Relaxed structures: HfS3

In HfS3, one Hf atom in 8 was replaced by Na or Bi. All runs used one cell of 32 atoms, in which the atoms and the lattice relaxed.

Na substituting for Hf in HfS3 (P21/m), 1 in 8, spin-polarized, relaxed in r2SCAN+rVV10:
32
Lattice="-5.143 7.2127 -0.0022 -5.143 -7.2127 -0.0022 3.9233 0 9.158" pbc="T T T"
S -5.478 -2.182 1.427
S -3.483 -2.134 1.365
S -8.626 0.33 1.362
S -0.335 0.379 1.429
S -5.495 1 1.634
S -3.473 1.01 1.598
S -5.495 4.409 1.634
S -3.473 4.399 1.598
Na -4.446 -4.508 3.037
Hf -4.464 -0.909 3.38
Hf 0.679 -0.894 3.382
Hf -4.465 2.705 3.394
S -1.828 -4.508 4.145
S -7.041 -0.899 4.13
S -1.898 -0.904 4.132
S -1.953 2.705 4.12
S -4.462 -2.661 5.085
S 0.681 0.858 5.087
S -4.466 0.908 5.154
S -4.466 4.502 5.154
Hf -1.926 -2.714 5.985
Hf -7.069 0.911 5.983
Hf -1.87 0.919 5.97
Hf -1.87 4.491 5.97
S -2.97 -4.508 7.538
S -5.973 -0.919 7.48
S -0.83 -0.884 7.483
S -0.835 2.705 7.536
S -0.888 -4.508 7.583
S -2.906 -0.893 7.563
S 2.237 -0.91 7.565
S -2.916 2.705 7.554

Na substituting for Hf in HfS3 (P21/m), 1 in 8, spin-polarized, relaxed in rVV10:
32
Lattice="-5.1871 7.3007 -0.006 -5.1871 -7.3007 -0.006 3.9637 0 9.1761" pbc="T T T"
S -3.508 -2.197 1.329
S -8.695 0.372 1.323
S -5.534 -2.264 1.421
S -0.347 0.439 1.427
S -5.552 1.01 1.61
S -3.499 1.026 1.553
S -3.499 4.449 1.553
S -5.552 4.465 1.61
Na -4.471 -4.563 3.037
Hf -4.497 -0.931 3.354
Hf 0.69 -0.895 3.36
Hf -4.499 2.738 3.368
S -7.099 -0.909 4.129
S -1.912 -0.916 4.135
S -1.959 2.738 4.121
S -1.844 -4.563 4.153
S -4.495 -2.691 5.094
S 0.692 0.866 5.1
S -4.501 0.918 5.151
S -4.501 4.557 5.151
Hf -1.94 -6.377 6.013
Hf -1.94 -2.749 6.013
Hf -1.886 0.933 5.993
Hf -1.886 4.543 5.993
S -6.004 -0.935 7.502
S -0.817 -0.89 7.508
S -2.998 -4.563 7.586
S -0.885 -4.563 7.629
S -2.924 -0.906 7.621
S 2.264 -0.92 7.627
S -2.948 2.738 7.598
S -0.835 2.738 7.573

Bi substituting for Hf in HfS3 (P21/m), 1 in 8, spin-polarized, relaxed in r2SCAN+rVV10:
32
Lattice="-5.1374 7.3056 -0.0137 -5.1374 -7.3056 -0.0137 3.9536 0 9.0412" pbc="T T T"
S -8.561 0.533 1.341
S -5.477 -2.382 1.397
S -3.424 -2.359 1.354
S -0.34 0.556 1.41
S -5.483 1.003 1.607
S -3.416 1.008 1.595
S -5.483 4.477 1.607
S -3.416 4.471 1.595
Bi -4.429 -4.566 3.1
Hf -4.441 -0.849 3.147
Hf 0.696 -0.977 3.161
Hf -4.443 2.74 3.228
S -7.014 -0.911 4.046
S -1.788 -4.566 4.123
S -1.876 -0.915 4.06
S -1.955 2.74 4.105
S -4.442 -2.67 4.989
S 0.695 0.843 5.003
S -4.445 0.908 5.039
S -4.445 4.572 5.039
Hf -1.866 -2.734 5.92
Hf -7.003 0.907 5.906
Hf -1.893 0.914 5.908
Hf -1.893 4.565 5.908
S -2.928 -4.566 7.441
S -5.968 -0.938 7.421
S -0.831 -0.888 7.434
S -0.831 2.74 7.431
S -0.849 -4.566 7.492
S -2.909 -0.916 7.461
S 2.229 -0.911 7.474
S -2.909 2.74 7.481

Bi substituting for Hf in HfS3 (P21/m), 1 in 8, spin-polarized, relaxed in rVV10:
32
Lattice="-5.1843 7.3965 -0.0324 -5.1843 -7.3965 -0.0324 4.0225 0 9.1111" pbc="T T T"
S -3.426 -2.379 1.316
S -8.61 0.53 1.283
S -5.513 -2.41 1.366
S -0.328 0.56 1.399
S -5.519 1.017 1.582
S -3.42 1.025 1.567
S -5.519 4.53 1.582
S -3.42 4.522 1.567
Bi -4.447 -4.623 3.073
Hf -4.461 -0.861 3.138
Hf -4.461 6.409 3.138
Hf -4.463 2.774 3.223
S -7.06 -0.922 4.047
S -1.876 -0.927 4.079
S -1.959 2.774 4.128
S -1.783 -4.623 4.151
S -4.467 -2.697 5.004
S 0.717 0.848 5.037
S -4.471 0.918 5.054
S -4.471 4.629 5.054
Hf -7.055 0.919 5.932
Hf -1.871 -2.768 5.964
Hf -1.898 0.927 5.951
Hf -1.898 4.621 5.951
S -2.953 -4.623 7.502
S -6.003 -0.952 7.456
S -2.928 -0.926 7.524
S -0.819 -0.897 7.488
S -2.932 2.774 7.546
S -0.822 2.774 7.491
S -0.843 -4.623 7.56
S 2.256 -0.923 7.556
